MgHgZn6S4Se4 (Fmm2)

This crystal was built from CdZn3S2Se2 (Pmm2; itself made from ZnS by substitution) by replacing Cd by Hg, then replacing 50% of the Hg by Mg in an ordered pattern.

Method
HSE06: hybrid DFT (our DFT code), gave the structure
r2SCAN: meta-GGA DFT (our DFT code), relaxed for itself
DD-r2SCANH+SOC: dielectric-dependent hybrid DFT (our DFT code), at the HSE06 geometry

Computing times, on virtual CPUs of a shared AMD EPYC server
Method | k-points | One run
HSE06 (our DFT code) | 4×4×4 | 2.2 min on 6 CPUs
r2SCAN (our DFT code) | 4×4×4 | 2 min on 1 CPU
TASK (VASP) | 4×4×4 | not given
MS2 (GPAW) | 4×4×4 | not given
DD-r2SCANH+SOC (our DFT code) | 3×3×3 | 5.3 min on 12 CPUs
One run is the wall time to compute the 16-atom cell from scratch, at fixed geometry with those k-points, plus any analysis of its bands, orbitals and charges, which differs between methods. One run of DD-r2SCANH+SOC (our DFT code) leaves out the run for its permittivity.

The formation energy's elemental references include the S8 molecule. DD-r2SCANH is a dielectric-dependent global hybrid on r2SCAN, whose share of exact exchange is 1/ε∞. By the cell's electronic permittivity in r2SCAN, 1/ε∞ is 16.6%.

Properties
Property | Method and value
Band gap (eV) | HSE06 gives 2.26, r2SCAN gives 1.74, DD-r2SCANH+SOC gives 2.64
Formation energy (eV/atom) | HSE06 gives −0.899, r2SCAN gives −0.900
Volume per atom (Å³) | HSE06 gives 22.56, r2SCAN gives 22.24
Harmonic-mean electron mass (m_e) | HSE06 gives 0.167, r2SCAN gives 0.164

In HSE06 the gap is direct in this ordered cell. Local-orbital LDA in the program CP2K disagrees on the band gap, giving 0.98 eV.

Stability
At 0 K, PBEsol in our DFT code finds no imaginary vibration at the zone centre.

Structure
data_MgHgZn6S4Se4
_symmetry_space_group_name_H-M 'Fmm2'
_symmetry_Int_Tables_number 42
_cell_length_a 7.95
_cell_length_b 7.983
_cell_length_c 22.75
_cell_angle_alpha 90
_cell_angle_beta 90
_cell_angle_gamma 90
loop_
_atom_site_label
_atom_site_fract_x
_atom_site_fract_y
_atom_site_fract_z
S1 0.249 0 0.3135
S2 0 0.256 0.4272
Zn1 0.25 0.25 0.1295
Zn2 0 0 0.7568
Zn3 0 0 0.2559
Zn4 0.25 0.25 0.3703
Se1 0 0.2511 0.1931
Se2 0.24 0 0.0665
Mg1 0 0 0.9918
Hg1 0 0 0.4952